Relaxed structures: TaW3S4Se4

In TaW3S4Se4, one W atom in 6 (site 3 of 3) was replaced by Nb, Sb or Bi. All runs used one cell of 24 atoms, in which the atoms and the lattice relaxed.

TaW3S4Se4 (Pm), relaxed in r2SCAN+D3(BJ):
{"group": "Pm", "cell": {"a": 5.661, "b": 3.273, "c": 12.748, "beta": 90.12}, "sites": [["S", "1a", 0.1552, 0, 0.3672], ["S", "1a", 0.8485, 0, 0.8704], ["S", "1b", 0.3414, 0.5, 0.633], ["S", "1b", 0.6542, 0.5, 0.1321], ["Se", "1a", 0.1532, 0, 0.1166], ["Se", "1a", 0.8488, 0, 0.6143], ["Se", "1b", 0.343, 0.5, 0.8835], ["Se", "1b", 0.6544, 0.5, 0.3827], ["Ta", "1b", 0.6839, 0.5, 0.7501], ["W", "1a", 0.1753, 0, 0.7509], ["W", "1a", 0.821, 0, 0.25], ["W", "1b", 0.321, 0.5, 0.2493]]}

TaW3S4Se4 (Pm), relaxed in rVV10:
{"group": "Pm", "cell": {"a": 5.744, "b": 3.323, "c": 12.862, "beta": 90.14}, "sites": [["S", "1a", 0.1528, 0, 0.3679], ["S", "1a", 0.8512, 0, 0.8707], ["S", "1b", 0.344, 0.5, 0.6321], ["S", "1b", 0.6515, 0.5, 0.1315], ["Se", "1a", 0.1505, 0, 0.1151], ["Se", "1a", 0.8512, 0, 0.6129], ["Se", "1b", 0.3458, 0.5, 0.8852], ["Se", "1b", 0.6519, 0.5, 0.3843], ["Ta", "1b", 0.6855, 0.5, 0.75], ["W", "1a", 0.1786, 0, 0.7508], ["W", "1a", 0.8185, 0, 0.2501], ["W", "1b", 0.3184, 0.5, 0.2494]]}

TaW3S4Se4 (Pm), relaxed in r2SCAN+rVV10:
{"group": "Pm", "cell": {"a": 5.666, "b": 3.276, "c": 12.82, "beta": 90.11}, "sites": [["S", "1a", 0.3409, 0, 0.6336], ["S", "1a", 0.6547, 0, 0.1326], ["S", "1b", 0.1558, 0.5, 0.3667], ["S", "1b", 0.848, 0.5, 0.8698], ["Se", "1a", 0.3424, 0, 0.8829], ["Se", "1a", 0.6551, 0, 0.382], ["Se", "1b", 0.1538, 0.5, 0.1173], ["Se", "1b", 0.8482, 0.5, 0.6149], ["Ta", "1a", 0.6834, 0, 0.75], ["W", "1a", 0.3215, 0, 0.2493], ["W", "1b", 0.1747, 0.5, 0.7509], ["W", "1b", 0.8216, 0.5, 0.25]]}

Nb substituting for W (site 3 of 3) in TaW3S4Se4 (Pm), 1 in 6, relaxed in r2SCAN+D3(BJ):
24
Lattice="-5.7053 3.2987 -0.0025 5.7053 3.2987 0.0025 -0.0062 -3.2987 -12.6814" pbc="T T T"
Se -0.863 -1.671 -11.217
Se -0.863 1.671 -11.217
S -3.763 0 -11.014
S 1.972 0 -10.983
W 1.017 -1.66 -9.509
Nb -1.83 0 -9.518
W 3.886 0 -9.518
W 1.017 1.66 -9.509
S 4.838 1.619 -8.016
S -0.867 1.68 -8.019
Se 1.973 0 -7.839
Se 1.947 3.299 -7.812
Se -4.854 1.65 -4.896
Se 0.851 1.649 -4.893
S -1.957 0 -4.654
S -1.957 3.299 -4.653
W -1.008 1.649 -3.16
Ta -3.909 3.299 -3.172
Ta 1.796 3.299 -3.17
W -1.008 4.949 -3.16
S 0.859 1.65 -1.648
S 0.859 4.948 -1.648
Se -1.957 3.299 -1.477
Se 3.747 3.299 -1.475

Nb substituting for W (site 3 of 3) in TaW3S4Se4 (Pm), 1 in 6, relaxed in rVV10:
24
Lattice="-5.7856 3.3462 -0.0034 5.7856 3.3462 0.0034 -0.0083 -3.3462 -12.8139" pbc="T T T"
Se -0.866 -1.693 -11.351
Se -0.866 1.693 -11.351
S -3.805 0 -11.135
S 2.01 0 -11.104
W 1.04 -1.684 -9.607
Nb -1.847 0 -9.616
W 3.951 0 -9.616
W 1.04 1.684 -9.607
S 4.915 1.644 -8.091
S -0.871 1.702 -8.094
Se 2.01 0 -7.899
Se 1.987 3.346 -7.873
Se -4.934 1.674 -4.964
Se 0.852 1.672 -4.961
S -1.996 0 -4.715
S -1.996 3.346 -4.714
W -1.04 1.672 -3.196
Ta -3.968 3.346 -3.206
Ta 1.817 3.346 -3.204
W -1.04 5.02 -3.196
S 0.859 1.674 -1.663
S 0.859 5.019 -1.663
Se -1.998 3.346 -1.472
Se 3.786 3.346 -1.469

Nb substituting for W (site 3 of 3) in TaW3S4Se4 (Pm), 1 in 6, relaxed in r2SCAN+rVV10:
24
Lattice="-5.7105 3.3021 -0.0026 5.7105 3.3021 0.0026 -0.0065 -3.3021 -12.7494" pbc="T T T"
Se -0.865 -1.673 -11.271
Se -0.865 1.673 -11.271
S -3.768 0 -11.066
S 1.973 0 -11.035
W 1.016 -1.662 -9.56
Nb -1.833 0 -9.569
W 3.889 0 -9.57
W 1.016 1.662 -9.56
S 4.842 1.62 -8.066
S -0.869 1.682 -8.069
Se 1.974 0 -7.888
Se 1.947 3.302 -7.861
Se -4.857 1.652 -4.916
Se 0.853 1.651 -4.913
S -1.958 0 -4.672
S -1.958 3.302 -4.671
W -1.007 1.65 -3.177
Ta -3.913 3.302 -3.189
Ta 1.797 3.302 -3.187
W -1.007 4.954 -3.177
S 0.861 1.651 -1.663
S 0.861 4.953 -1.663
Se -1.959 3.302 -1.493
Se 3.751 3.302 -1.49

Sb substituting for W (site 3 of 3) in TaW3S4Se4 (Pm), 1 in 6, relaxed in r2SCAN+D3(BJ):
24
Lattice="-5.8097 3.3576 -0.0045 5.8097 3.3576 0.0045 -0.0116 -3.3576 -12.6153" pbc="T T T"
Se -0.839 -1.782 -11.185
Se -0.839 1.782 -11.185
S -3.943 0 -10.983
S 2.003 0 -10.906
W 1.016 -1.703 -9.455
Sb -1.873 0 -9.493
W 3.971 0 -9.464
W 1.016 1.703 -9.455
S 4.96 1.576 -7.954
S -0.85 1.782 -7.958
Se 2.001 0 -7.808
Se 1.9 3.358 -7.755
Se -4.942 1.682 -4.854
Se 0.868 1.675 -4.849
S -1.989 0 -4.616
S -1.99 3.358 -4.615
Ta 1.838 3.358 -3.153
W -1.029 1.678 -3.142
Ta -3.968 3.358 -3.15
W -1.029 5.037 -3.142
S 0.874 1.681 -1.655
S 0.874 5.034 -1.655
Se -1.987 3.358 -1.475
Se 3.819 3.358 -1.475

Sb substituting for W (site 3 of 3) in TaW3S4Se4 (Pm), 1 in 6, relaxed in rVV10:
24
Lattice="-5.9042 3.4132 -0.0072 5.9042 3.4132 0.0072 -0.0177 -3.4132 -12.7088" pbc="T T T"
Se -0.833 -1.822 -11.302
Se -0.833 1.822 -11.302
S -4.014 0 -11.085
S 2.049 0 -10.989
Sb -1.895 0 -9.568
W 1.039 -1.737 -9.524
W 4.055 0 -9.532
W 1.039 1.737 -9.524
S 5.059 1.586 -7.991
S -0.845 1.827 -7.999
Se 2.045 0 -7.845
Se 1.927 3.413 -7.779
Se -5.038 1.712 -4.91
Se 0.867 1.701 -4.903
S -2.039 0 -4.663
S -2.04 3.413 -4.659
W -1.066 1.706 -3.167
Ta -4.045 3.413 -3.172
Ta 1.855 3.413 -3.177
W -1.066 5.121 -3.167
S 0.871 1.71 -1.662
S 0.871 5.116 -1.662
Se -2.036 3.413 -1.461
Se 3.861 3.413 -1.463

Sb substituting for W (site 3 of 3) in TaW3S4Se4 (Pm), 1 in 6, relaxed in r2SCAN+rVV10:
24
Lattice="-5.8145 3.3605 -0.0047 5.8145 3.3605 0.0047 -0.012 -3.3605 -12.6778" pbc="T T T"
Se -0.844 -1.784 -11.235
Se -0.844 1.784 -11.235
S -3.949 0 -11.031
S 2.001 0 -10.954
W 1.013 -1.705 -9.502
Sb -1.878 0 -9.54
W 3.971 0 -9.511
W 1.013 1.705 -9.502
S 4.96 1.576 -7.999
S -0.854 1.784 -8.003
Se 1.999 0 -7.853
Se 1.897 3.361 -7.799
Se -4.942 1.683 -4.871
Se 0.872 1.677 -4.867
S -1.987 0 -4.633
S -1.988 3.361 -4.632
W -1.026 1.68 -3.158
Ta -3.969 3.361 -3.166
Ta 1.843 3.361 -3.168
W -1.026 5.041 -3.158
S 0.878 1.683 -1.669
S 0.878 5.039 -1.669
Se -1.985 3.361 -1.489
Se 3.826 3.361 -1.488

Bi substituting for W (site 3 of 3) in TaW3S4Se4 (Pm), 1 in 6, relaxed in r2SCAN+D3(BJ):
24
Lattice="-5.8472 3.3786 -0.0066 5.8472 3.3786 0.0066 -0.0178 -3.3786 -12.6068" pbc="T T T"
Se -0.823 -1.834 -11.216
Se -0.823 1.834 -11.216
S -4.035 0 -11.008
S 2.015 0 -10.881
W 1.001 -1.733 -9.453
Bi -1.894 0 -9.477
W 4.025 0 -9.459
W 1.001 1.733 -9.453
S 5.017 1.529 -7.911
S -0.83 1.849 -7.918
Se 2.014 0 -7.824
Se 1.841 3.379 -7.712
Se -4.974 1.696 -4.845
Se 0.873 1.683 -4.838
S -2.002 0 -4.61
S -2.003 3.379 -4.605
Ta 1.85 3.379 -3.151
W -1.037 1.688 -3.14
Ta -3.992 3.379 -3.146
W -1.037 5.069 -3.14
S 0.878 1.693 -1.661
S 0.878 5.065 -1.661
Se -1.998 3.379 -1.476
Se 3.842 3.379 -1.479

Bi substituting for W (site 3 of 3) in TaW3S4Se4 (Pm), 1 in 6, relaxed in rVV10:
24
Lattice="-5.9362 3.4309 -0.0102 5.9362 3.4309 0.0102 -0.0256 -3.4309 -12.7004" pbc="T T T"
Se -0.823 -1.869 -11.331
Se -0.823 1.869 -11.331
S -4.093 0 -11.111
S 2.052 0 -10.966
W 1.022 -1.769 -9.523
Bi -1.913 0 -9.547
W 4.095 0 -9.527
W 1.022 1.769 -9.523
S -0.83 1.888 -7.959
Se 2.05 0 -7.862
S 5.106 1.543 -7.948
Se 1.872 3.431 -7.735
Se -5.064 1.724 -4.903
Se 0.872 1.707 -4.893
S -2.049 0 -4.659
S -2.05 3.431 -4.651
W -1.073 1.715 -3.165
Ta -4.063 3.431 -3.168
Ta 1.866 3.431 -3.176
W -1.073 5.147 -3.165
S 0.875 1.72 -1.667
S 0.875 5.142 -1.667
Se -2.044 3.431 -1.461
Se 3.881 3.431 -1.466

Bi substituting for W (site 3 of 3) in TaW3S4Se4 (Pm), 1 in 6, relaxed in r2SCAN+rVV10:
24
Lattice="-5.8514 3.3804 -0.0067 5.8514 3.3804 0.0067 -0.0179 -3.3804 -12.6652" pbc="T T T"
Se -0.828 -1.836 -11.262
Se -0.828 1.836 -11.262
S -4.04 0 -11.055
S 2.012 0 -10.927
W 0.998 -1.736 -9.497
Bi -1.899 0 -9.521
W 4.023 0 -9.503
W 0.998 1.736 -9.497
S 5.017 1.53 -7.954
S -0.834 1.851 -7.96
Se 2.011 0 -7.867
Se 1.838 3.38 -7.753
Se -4.974 1.696 -4.861
Se 0.878 1.684 -4.855
S -2 0 -4.626
S -2.001 3.38 -4.621
W -1.034 1.69 -3.155
Ta -3.991 3.38 -3.16
Ta 1.854 3.38 -3.165
W -1.034 5.071 -3.155
S 0.882 1.693 -1.673
S 0.882 5.067 -1.673
Se -1.996 3.38 -1.489
Se 3.849 3.38 -1.492
